Crystal record: CuNi3Al6 (Amm2)

This crystal was built from Ru2Al3 (I4/mmm) by replacing Ru by Ni, then replacing 25% of the Ni by Cu in an ordered pattern.

We optimised the atoms and lattice with plane-wave r2SCAN in our DFT code, keeping the symmetry. For comparison we relaxed it with the hybrid HSE06 (our DFT code), the machine-learned potential MACE-MPA-0 and the hybrid HISS (our DFT code).

Computing times, on virtual CPUs of a shared AMD EPYC server
Method | k-points | One run
r2SCAN (our DFT code) | 8×8×8 | 2 min on 1 CPU
r2SCAN (VASP) | 8×8×8 | not given
r2SCAN+rVV10 (VASP) | 8×8×8 | not given
OFR2 (VASP) | 8×8×8 | not given
HSE06 (our DFT code) | 8×8×8 | 88 s on 8 CPUs
HISS (our DFT code) | 8×8×8 | 80 s on 8 CPUs
MACE-MPA-0 | n/a | under 1 s on 1 CPU
One run is the wall time to compute the 10-atom cell from scratch, at fixed geometry with those k-points, plus any analysis of its bands, orbitals and charges, which differs between methods.

The properties listed below are for a state with no moment on Ni. HSE06 tends to make a metal's bands too wide and its moments too large, so a GGA is often nearer to measurement. HISS tends to make a metal's bands too wide and its moments too large, so a GGA is often nearer to measurement. HISS is a doubly range-separated hybrid on PBE, with exact exchange only at middle range. The density of states is a broadened average over interpolated bands, and can be 20% or more from the value at the Fermi level itself.

Method | Formation energy (eV/atom) | Volume per atom (Å³) | Density of states within 0.4 eV of E_F (states/eV per atom)
r2SCAN | −0.426 | 12.72 | 0.22
HSE06 | −0.456 | 12.82 | 0.16
MACE-MPA-0 | −0.391 | 12.89 | n/a
HISS | n/a | 12.67 | 0.14

It has no band gap in r2SCAN. It has none in HSE06 or HISS either. The force field EAM has no result, as it relaxes the crystal to another structure.

At 0 K, PBEsol in our DFT code finds a vibration that is very soft or unstable.

The crystal is orthorhombic (Amm2). Its primitive cell in extended XYZ format, in Å:
10
Lattice="2.9867 2.9867 0 2.985 -2.985 0 -1.4934 -1.4934 -7.1317" pbc="T T T"
Al 1.493 1.493 -7.109
Al 1.493 -1.493 -7.101
Al 1.493 1.493 -4.45
Al 1.493 -1.493 -4.42
Al 2.986 0.001 -2.733
Al 0 0 -2.74
Cu 1.493 1.493 -1.411
Ni 1.493 -1.493 -1.492
Ni 2.986 0.001 -5.676
Ni 0 0 -5.658